Relaxed structures: MgRh2BiO6

In MgRh2BiO6, one O atom in 24 (3-fold site) was replaced by C, N or F. All runs used one cell of 40 atoms, in which the atoms and the lattice relaxed.

MgRh2BiO6 (R3), relaxed in r2SCAN:
{"group": "R3", "cell": {"a": 5.4, "c": 13.565}, "sites": [["Bi", "3a", 0, 0, 0.9971], ["Mg", "3a", 0, 0, 0.5107], ["O", "9b", 0.046, 0.6885, 0.7913], ["O", "9b", 0.0793, 0.3619, 0.2888], ["Rh", "3a", 0, 0, 0.218], ["Rh", "3a", 0, 0, 0.7217]]}

MgRh2BiO6 (R3), relaxed in PBEsol:
{"group": "R3", "cell": {"a": 5.406, "c": 13.358}, "sites": [["Bi", "3a", 0, 0, 0.0057], ["Mg", "3a", 0, 0, 0.491], ["O", "9b", 0.0243, 0.7159, 0.8752], ["O", "9b", 0.0291, 0.416, 0.0441], ["Rh", "3a", 0, 0, 0.2769], ["Rh", "3a", 0, 0, 0.7808]]}

MgRh2BiO6 (R3), relaxed in r2SCAN+rVV10:
{"group": "R3", "cell": {"a": 5.396, "c": 13.442}, "sites": [["Bi", "3a", 0, 0, 0.0043], ["Mg", "3a", 0, 0, 0.4901], ["O", "9b", 0.0214, 0.7127, 0.8753], ["O", "9b", 0.0289, 0.4133, 0.0443], ["Rh", "3a", 0, 0, 0.2777], ["Rh", "3a", 0, 0, 0.7815]]}

MgRh2BiO6 (R3), relaxed in HSE06:
{"group": "R3", "cell": {"a": 5.354, "c": 13.615}, "sites": [["Bi", "3a", 0, 0, 0], ["Mg", "3a", 0, 0, 0.5106], ["O", "9b", 0.047, 0.6892, 0.7909], ["O", "9b", 0.0745, 0.3604, 0.2892], ["Rh", "3a", 0, 0, 0.2169], ["Rh", "3a", 0, 0, 0.72]]}

C substituting for O (3-fold site) in MgRh2BiO6 (R3), 1 in 24, relaxed in r2SCAN (doubtful: the result may have an error that comes from the set-up or the analysis):
40
Lattice="5.4197 3.1563 -4.5527 -0.0023 6.2818 4.5283 5.3808 -3.1365 4.5193" pbc="T T T"
Mg 2.744 1.588 -2.123
Mg 8.119 1.602 -2.13
Mg 5.38 6.318 -2.136
Rh 5.435 3.172 -1.597
O 4.239 1.849 -0.593
O 7.162 2.819 -0.606
O 4.893 4.841 -0.607
Bi 5.377 0.029 -0.035
Bi 2.722 4.696 -0.037
Rh 2.68 1.556 0.732
Rh 8.118 1.589 0.718
Rh 5.488 6.238 0.8
O 8.794 3.303 1.605
O 3.775 0.092 1.698
O 9.202 0.125 1.662
O 6.302 1.319 1.668
O 0.878 1.357 1.674
O 3.407 3.217 1.729
O 3.643 6.066 1.713
O 6.13 8.017 1.653
C 6.539 5.243 1.824
Mg 5.309 2.935 2.467
Rh 7.975 4.744 2.83
Rh 5.41 -0.06 2.946
Rh 2.708 4.727 2.97
O 6.88 3.335 3.847
O 4.192 -1.356 3.909
O 7.148 -0.382 3.898
O 1.454 3.426 3.872
O 4.463 4.308 3.874
O 9.711 4.309 3.894
O 2.163 6.436 3.894
O 7.523 6.456 3.92
O 4.873 1.623 3.952
Bi 2.771 1.595 4.351
Bi 10.762 6.233 4.401
Rh 5.413 3.161 5.251
O 6.476 1.711 6.228
O 3.594 2.978 6.211
O 6.122 4.815 6.181

C substituting for O (3-fold site) in MgRh2BiO6 (R3), 1 in 24, relaxed in PBEsol (doubtful: the result may have an error that comes from the set-up or the analysis):
40
Lattice="5.4223 3.1574 -4.485 0.0004 6.2835 4.4639 5.3853 -3.1356 4.4558" pbc="T T T"
Mg 2.743 1.588 -2.115
Mg 8.12 1.601 -2.119
Mg 5.383 6.317 -2.127
Rh 5.438 3.172 -1.556
O 4.232 1.859 -0.578
O 7.15 2.818 -0.565
O 4.905 4.84 -0.601
Rh 2.687 1.558 0.741
Rh 8.127 1.592 0.729
Rh 5.487 6.244 0.807
O 9.222 0.137 1.643
O 6.318 1.306 1.65
O 8.792 3.3 1.585
O 6.125 8.027 1.636
O 3.791 0.102 1.674
O 0.885 1.341 1.651
O 3.394 3.231 1.7
O 3.635 6.05 1.689
C 6.538 5.237 1.83
Mg 5.326 2.952 2.398
Rh 7.989 4.741 2.811
Rh 5.414 -0.052 2.92
Rh 2.713 4.729 2.943
O 6.882 3.34 3.814
O 1.454 3.436 3.817
O 4.462 4.297 3.824
O 2.181 6.441 3.848
O 4.187 -1.343 3.854
O 7.149 -0.39 3.852
O 4.888 1.634 3.899
O 9.719 4.294 3.856
O 7.551 6.47 3.874
Bi 2.764 1.609 4.263
Bi 8.117 1.564 4.389
Bi 5.389 6.309 4.391
Rh 5.417 3.16 5.19
O 6.491 1.726 6.142
O 3.596 2.961 6.107
O 6.114 4.823 6.097
Bi 5.354 3.079 8.793

C substituting for O (3-fold site) in MgRh2BiO6 (R3), 1 in 24, relaxed in r2SCAN+rVV10 (doubtful: the result may have an error that comes from the set-up or the analysis):
40
Lattice="5.4132 3.1509 -4.5105 -0.0019 6.274 4.4889 5.3779 -3.1326 4.4807" pbc="T T T"
Mg 2.739 1.584 -2.115
Mg 8.109 1.597 -2.116
Mg 5.375 6.307 -2.129
Rh 5.428 3.165 -1.575
O 4.232 1.846 -0.581
O 7.152 2.811 -0.588
O 4.888 4.834 -0.6
Rh 2.679 1.554 0.735
Rh 8.113 1.586 0.725
Rh 5.478 6.23 0.8
O 8.79 3.3 1.593
O 6.124 8.004 1.642
O 3.773 0.09 1.687
O 9.197 0.121 1.653
O 6.298 1.317 1.66
O 0.876 1.354 1.661
O 3.404 3.217 1.716
O 3.634 6.058 1.698
C 6.528 5.226 1.817
Mg 5.311 2.942 2.432
Rh 7.972 4.735 2.812
Rh 5.406 -0.057 2.929
Rh 2.706 4.722 2.95
O 6.875 3.331 3.822
O 1.448 3.424 3.84
O 4.46 4.302 3.845
O 4.189 -1.352 3.88
O 7.143 -0.384 3.87
O 4.871 1.627 3.921
O 9.704 4.297 3.869
O 2.163 6.429 3.866
O 7.525 6.445 3.896
Bi 2.765 1.596 4.29
Bi 8.098 1.558 4.425
Bi 5.375 6.302 4.44
Rh 5.409 3.156 5.213
O 6.119 4.811 6.132
O 6.473 1.707 6.175
O 3.589 2.974 6.157
Bi 5.34 3.073 8.857

C substituting for O (3-fold site) in MgRh2BiO6 (R3), 1 in 24, relaxed in HSE06 (doubtful: the cells may differ in a second way, such as a distortion that only some of them made, so their differences needn't come from the stated change):
40
Lattice="5.372 3.1261 -4.5778 -0.0117 6.2388 4.5539 5.3288 -3.1146 4.5331" pbc="T T T"
Mg 8.052 1.586 -2.158
Mg 2.738 1.579 -2.127
Mg 5.323 6.253 -2.139
Rh 5.403 3.118 -1.64
O 7.13 2.794 -0.668
O 4.285 1.744 -0.555
O 4.885 4.774 -0.581
Bi 2.711 4.672 -0.006
Bi 5.317 0.019 0.092
Rh 2.658 1.537 0.714
Rh 8.017 1.576 0.682
Rh 5.441 6.199 0.768
O 8.686 3.283 1.58
O 3.77 0.105 1.68
O 9.079 0.112 1.681
O 6.237 1.278 1.661
O 0.861 1.354 1.676
O 6.082 7.928 1.654
O 3.38 3.157 1.811
C 6.516 5.254 1.767
O 3.656 6.05 1.75
Mg 5.243 2.883 2.482
Rh 7.883 4.684 2.812
Rh 5.358 -0.062 2.975
Rh 2.682 4.731 2.962
O 6.782 3.309 3.791
O 4.138 -1.346 3.926
O 7.095 -0.376 3.914
O 1.426 3.43 3.896
O 9.545 4.211 3.906
O 4.448 4.419 3.933
O 2.132 6.421 3.879
O 7.321 6.353 3.949
O 4.809 1.611 3.983
Bi 2.721 1.59 4.347
Bi 10.644 6.168 4.413
Rh 5.358 3.146 5.253
O 6.025 4.8 6.182
O 6.385 1.698 6.255
O 3.572 2.966 6.281

N substituting for O (3-fold site) in MgRh2BiO6 (R3), 1 in 24, relaxed in r2SCAN:
40
Lattice="5.3747 3.1131 -4.5347 -0.0049 6.2378 4.5369 5.384 -3.124 4.5381" pbc="T T T"
Mg 2.701 1.563 -2.114
Mg 8.085 1.56 -2.124
Mg 5.346 6.241 -2.098
Rh 5.4 3.121 -1.579
O 4.206 1.808 -0.594
O 7.165 2.755 -0.645
O 4.852 4.792 -0.604
Bi 8.058 4.66 0.006
Rh 2.675 1.56 0.747
Rh 8.081 1.551 0.743
Rh 5.448 6.196 0.797
O 3.776 0.094 1.685
O 9.162 0.095 1.701
O 0.882 1.348 1.679
O 6.268 1.33 1.685
O 3.388 3.225 1.706
O 8.786 3.236 1.682
N 6.451 4.811 1.708
O 3.613 6.026 1.73
O 6.116 7.907 1.693
Mg 5.35 3.063 2.415
Rh 7.998 4.71 2.923
Rh 5.382 -0.019 2.959
Rh 2.683 4.679 2.975
O 4.215 -1.354 3.926
O 7.124 -0.362 3.93
O 4.779 1.664 3.935
O 1.492 3.347 3.911
O 6.864 3.332 3.919
O 4.42 4.295 3.926
O 2.132 6.379 3.928
O 7.498 6.383 3.926
O 9.737 4.28 3.978
Bi 8.094 1.569 4.518
Bi 5.359 6.239 4.497
Bi 10.732 6.176 4.497
Rh 5.376 3.118 5.279
O 3.58 2.934 6.242
O 6.105 4.784 6.22
O 6.449 1.671 6.25

N substituting for O (3-fold site) in MgRh2BiO6 (R3), 1 in 24, relaxed in PBEsol:
40
Lattice="5.3805 3.119 -4.4705 -0.0049 6.2449 4.4694 5.3874 -3.1285 4.4719" pbc="T T T"
Mg 2.705 1.566 -2.108
Mg 8.094 1.564 -2.115
Mg 5.347 6.249 -2.093
Rh 5.405 3.123 -1.544
O 4.202 1.823 -0.581
O 7.158 2.74 -0.626
O 4.871 4.798 -0.593
Rh 8.089 1.553 0.748
Rh 2.68 1.562 0.753
Rh 5.452 6.205 0.8
O 3.79 0.107 1.664
O 9.18 0.107 1.678
O 0.888 1.334 1.657
O 6.282 1.315 1.66
O 3.376 3.232 1.685
O 8.777 3.241 1.654
N 6.458 4.834 1.699
O 3.62 6.017 1.708
O 6.109 7.922 1.668
Mg 5.36 3.067 2.353
Rh 5.39 -0.017 2.929
Rh 2.686 4.686 2.948
Rh 8.003 4.713 2.888
O 1.474 3.374 3.849
O 4.209 -1.339 3.875
O 7.126 -0.376 3.878
O 4.811 1.67 3.879
O 6.867 3.345 3.87
O 4.418 4.283 3.873
O 9.725 4.265 3.933
O 2.152 6.391 3.873
O 7.523 6.393 3.872
Bi 2.683 1.553 4.429
Bi 8.103 1.571 4.421
Bi 5.367 6.244 4.39
Rh 5.381 3.121 5.215
O 3.587 2.925 6.15
O 6.095 4.793 6.128
O 6.463 1.687 6.162
Bi 5.359 3.063 8.858

N substituting for O (3-fold site) in MgRh2BiO6 (R3), 1 in 24, relaxed in r2SCAN+rVV10:
40
Lattice="5.3692 3.1116 -4.495 -0.0046 6.2326 4.496 5.3793 -3.1226 4.4993" pbc="T T T"
Mg 2.698 1.562 -2.107
Mg 8.077 1.559 -2.114
Mg 5.342 6.236 -2.092
Rh 5.395 3.118 -1.56
O 4.2 1.808 -0.585
O 7.158 2.749 -0.636
O 4.848 4.79 -0.595
Bi 8.047 4.658 -0.011
Rh 2.674 1.559 0.748
Rh 8.074 1.551 0.746
Rh 5.441 6.193 0.795
O 3.774 0.092 1.671
O 9.154 0.093 1.689
O 0.879 1.347 1.665
O 6.26 1.329 1.671
O 3.386 3.224 1.692
O 8.778 3.235 1.669
N 6.446 4.805 1.695
O 3.607 6.021 1.715
O 6.111 7.903 1.677
Mg 5.346 3.06 2.383
Rh 5.377 -0.019 2.939
Rh 7.992 4.704 2.905
Rh 2.681 4.675 2.954
O 4.21 -1.351 3.897
O 7.118 -0.366 3.9
O 4.777 1.664 3.904
O 1.487 3.346 3.877
O 6.857 3.329 3.889
O 4.415 4.288 3.895
O 9.727 4.273 3.949
O 2.133 6.375 3.895
O 7.496 6.378 3.896
Bi 5.355 6.233 4.437
Bi 8.086 1.565 4.461
Rh 5.371 3.115 5.24
O 6.444 1.667 6.197
O 3.576 2.931 6.189
O 6.101 4.782 6.165
Bi 5.353 3.06 8.933

N substituting for O (3-fold site) in MgRh2BiO6 (R3), 1 in 24, relaxed in HSE06 (doubtful: the cells may differ in a second way, such as a distortion that only some of them made, so their differences needn't come from the stated change):
40
Lattice="5.3182 3.0878 -4.5672 0.0044 6.1691 4.5679 5.336 -3.0929 4.5847" pbc="T T T"
Bi 5.318 3.056 -4.461
Mg 2.662 1.543 -2.129
Mg 8.007 1.547 -2.149
Mg 5.313 6.195 -2.111
Rh 5.358 3.108 -1.567
O 4.171 1.778 -0.588
O 7.144 2.775 -0.645
O 4.82 4.788 -0.619
Bi 7.987 4.618 0.119
Rh 2.642 1.548 0.721
Rh 8.002 1.531 0.732
Rh 5.403 6.148 0.767
O 3.731 0.086 1.698
O 9.097 0.108 1.713
O 0.87 1.305 1.664
O 6.2 1.315 1.697
O 3.383 3.171 1.721
O 8.714 3.198 1.726
N 6.412 4.743 1.684
O 6.047 7.846 1.698
O 3.586 5.996 1.76
Mg 5.306 3.041 2.443
Rh 5.33 -0.048 2.958
Rh 2.647 4.611 2.952
Rh 7.939 4.686 2.961
O 7.055 -0.383 3.937
O 1.543 3.244 3.942
O 6.788 3.324 3.938
O 7.396 6.344 3.94
O 4.248 -1.443 3.983
O 4.669 1.613 3.999
O 4.364 4.265 3.96
O 9.736 4.38 4.034
O 2.002 6.273 3.982
Bi 7.999 1.558 4.567
Bi 5.295 6.156 4.562
Rh 5.32 3.089 5.294
O 6.058 4.731 6.247
O 6.368 1.633 6.307
O 3.554 2.896 6.286

F substituting for O (3-fold site) in MgRh2BiO6 (R3), 1 in 24, relaxed in r2SCAN:
40
Lattice="5.4272 3.1353 -4.5434 -0.0038 6.2533 4.5265 5.4094 -3.1294 4.5258" pbc="T T T"
Mg 5.456 6.251 -2.169
Mg 2.721 1.573 -2.127
Mg 8.122 1.561 -2.117
Rh 5.42 3.135 -1.575
O 4.233 1.808 -0.614
O 7.158 2.763 -0.601
O 4.853 4.851 -0.637
Rh 2.725 1.562 0.738
Rh 8.125 1.564 0.735
Rh 5.352 6.316 0.669
O 3.578 6.063 1.641
O 3.803 0.097 1.69
O 9.221 0.107 1.683
O 0.908 1.342 1.692
O 6.317 1.337 1.689
O 3.433 3.24 1.686
O 8.854 3.251 1.671
O 6.117 7.935 1.689
F 6.349 4.822 1.829
Mg 5.368 3.058 2.45
Rh 5.42 -0.022 2.949
Rh 2.704 4.701 2.944
Rh 8.177 4.668 2.992
O 9.925 4.351 3.829
O 4.207 -1.325 3.921
O 7.16 -0.39 3.916
O 4.886 1.678 3.919
O 1.516 3.384 3.911
O 6.919 3.362 3.901
O 4.444 4.314 3.921
O 2.173 6.396 3.902
O 7.584 6.375 3.929
Bi 2.787 1.574 4.422
Bi 5.44 -3.079 4.498
Bi 8.107 1.548 4.464
Bi 5.415 6.257 4.49
Rh 5.424 3.134 5.28
O 6.519 1.666 6.196
O 3.593 2.895 6.239
O 6.131 4.798 6.216

F substituting for O (3-fold site) in MgRh2BiO6 (R3), 1 in 24, relaxed in PBEsol:
40
Lattice="5.4377 3.1341 -4.462 -0.0049 6.2601 4.4505 5.4254 -3.1328 4.4483" pbc="T T T"
Mg 5.466 6.255 -2.157
Mg 2.726 1.571 -2.112
Mg 8.136 1.556 -2.103
Rh 5.428 3.139 -1.525
O 4.231 1.819 -0.592
O 7.162 2.756 -0.567
O 4.872 4.861 -0.625
Rh 8.145 1.563 0.748
Rh 5.358 6.32 0.677
Rh 2.732 1.562 0.75
O 8.858 3.26 1.641
O 3.583 6.05 1.618
O 3.824 0.106 1.672
O 9.259 0.114 1.655
O 0.914 1.33 1.668
O 6.339 1.32 1.67
O 3.426 3.249 1.659
O 6.111 7.944 1.67
F 6.386 4.829 1.785
Mg 5.382 3.059 2.383
Rh 5.435 -0.026 2.924
Rh 2.71 4.702 2.914
Rh 8.2 4.671 2.961
O 6.924 3.385 3.843
O 9.947 4.346 3.772
O 4.205 -1.319 3.86
O 7.177 -0.41 3.858
O 4.922 1.681 3.867
O 1.515 3.389 3.866
O 4.451 4.302 3.86
O 2.193 6.4 3.851
O 7.617 6.382 3.873
Bi 2.795 1.574 4.294
Bi 8.123 1.552 4.344
Bi 5.458 -3.082 4.382
Bi 5.428 6.261 4.382
Rh 5.437 3.136 5.212
O 6.547 1.676 6.097
O 3.604 2.877 6.124
O 6.129 4.805 6.12

F substituting for O (3-fold site) in MgRh2BiO6 (R3), 1 in 24, relaxed in r2SCAN+rVV10:
40
Lattice="5.4267 3.1313 -4.4965 -0.005 6.2503 4.4819 5.4083 -3.1265 4.4777" pbc="T T T"
Mg 5.454 6.246 -2.158
Mg 2.72 1.571 -2.116
Mg 8.119 1.559 -2.109
Rh 5.418 3.133 -1.552
O 4.228 1.808 -0.601
O 7.153 2.76 -0.584
O 4.854 4.849 -0.626
Rh 2.724 1.561 0.741
Rh 8.124 1.562 0.737
Rh 5.35 6.311 0.673
O 3.572 6.058 1.626
O 3.803 0.094 1.677
O 9.222 0.102 1.663
O 0.904 1.341 1.676
O 6.315 1.335 1.674
O 3.433 3.24 1.671
O 8.852 3.252 1.652
O 6.115 7.932 1.676
F 6.354 4.816 1.806
Mg 5.369 3.058 2.411
Rh 5.419 -0.022 2.928
Rh 2.703 4.698 2.923
Rh 8.175 4.666 2.965
O 9.923 4.346 3.792
O 4.201 -1.322 3.885
O 7.16 -0.393 3.879
O 4.892 1.68 3.885
O 1.514 3.381 3.883
O 6.915 3.365 3.865
O 4.445 4.309 3.885
O 2.174 6.393 3.87
O 7.583 6.373 3.893
Bi 2.786 1.573 4.347
Bi 5.438 -3.077 4.427
Bi 8.104 1.55 4.394
Bi 5.413 6.254 4.427
Rh 5.423 3.132 5.235
O 6.519 1.663 6.134
O 3.589 2.893 6.172
O 6.129 4.797 6.156

F substituting for O (3-fold site) in MgRh2BiO6 (R3), 1 in 24, relaxed in HSE06 (doubtful: the cells may differ in a second way, such as a distortion that only some of them made, so their differences needn't come from the stated change):
40
Lattice="5.3765 3.1126 -4.5824 -0.0002 6.1937 4.5598 5.3573 -3.1018 4.5663" pbc="T T T"
Mg 2.694 1.576 -2.151
Mg 5.399 6.19 -2.195
Mg 8.049 1.554 -2.114
Rh 5.345 3.093 -1.628
O 4.203 1.772 -0.632
O 7.077 2.734 -0.626
O 4.693 4.773 -0.604
Bi 5.393 0.016 -0.002
Bi 2.685 4.634 0.084
Rh 5.297 6.267 0.644
Rh 2.712 1.555 0.715
Rh 8.048 1.556 0.708
O 3.551 5.98 1.628
O 3.773 0.105 1.688
O 9.099 0.105 1.715
O 0.905 1.348 1.716
O 6.264 1.336 1.688
O 3.378 3.23 1.687
O 8.782 3.217 1.67
O 6.074 7.831 1.71
F 6.277 4.78 1.864
Mg 5.322 3.022 2.466
Rh 5.378 0.014 2.946
Rh 8.113 4.603 2.975
Rh 2.68 4.668 2.989
O 9.83 4.288 3.828
O 4.826 1.676 3.929
O 1.481 3.35 3.932
O 2.155 6.372 3.916
O 4.176 -1.273 3.951
O 7.127 -0.264 3.986
O 6.943 3.228 3.952
O 4.43 4.289 3.955
O 7.517 6.284 3.973
Bi 5.36 -3.032 4.549
Bi 2.748 1.526 4.471
Rh 5.374 3.093 5.295
O 6.484 1.667 6.231
O 3.577 2.879 6.3
O 6.082 4.747 6.267
